Relaxed structures: SrLaNiO4

In SrLaNiO4, every Ni atom was replaced by Fe or Co. Each began in the structure of SrLaNiO4, and the atoms and the lattice relaxed within its symmetry.

SrLaNiO4 (Cmcm), relaxed in PBE (GPAW):
{"group": "Cmcm", "cell": {"a": 5.461, "b": 12.311, "c": 5.48}, "sites": [["La", "4c", 0, 0.1156, 0.25], ["Ni", "4c", 0, 0.2496, 0.75], ["O", "4c", 0, 0.0811, 0.75], ["O", "4c", 0, 0.4078, 0.75], ["O", "8d", 0.25, 0.25, 0], ["Sr", "4c", 0, 0.3933, 0.25]]}

SrLaFeO4 (Cmcm), spin-polarized, unstable to distortion according to a learned potential, relaxed in PBE (GPAW):
{"group": "Cmcm", "cell": {"a": 5.367, "b": 13.147, "c": 5.379}, "sites": [["Fe", "4c", 0, 0.2555, 0.75], ["La", "4c", 0, 0.1081, 0.25], ["O", "4c", 0, 0.0697, 0.75], ["O", "4c", 0, 0.416, 0.75], ["O", "8d", 0.25, 0.25, 0], ["Sr", "4c", 0, 0.3953, 0.25]]}

SrLaCoO4 (Cmcm), spin-polarized, relaxed in PBE (GPAW):
{"group": "Cmcm", "cell": {"a": 5.427, "b": 12.408, "c": 5.44}, "sites": [["Co", "4c", 0, 0.25, 0.75], ["La", "4c", 0, 0.1145, 0.25], ["O", "4c", 0, 0.0804, 0.75], ["O", "4c", 0, 0.4084, 0.75], ["O", "8d", 0.25, 0.25, 0], ["Sr", "4c", 0, 0.3938, 0.25]]}
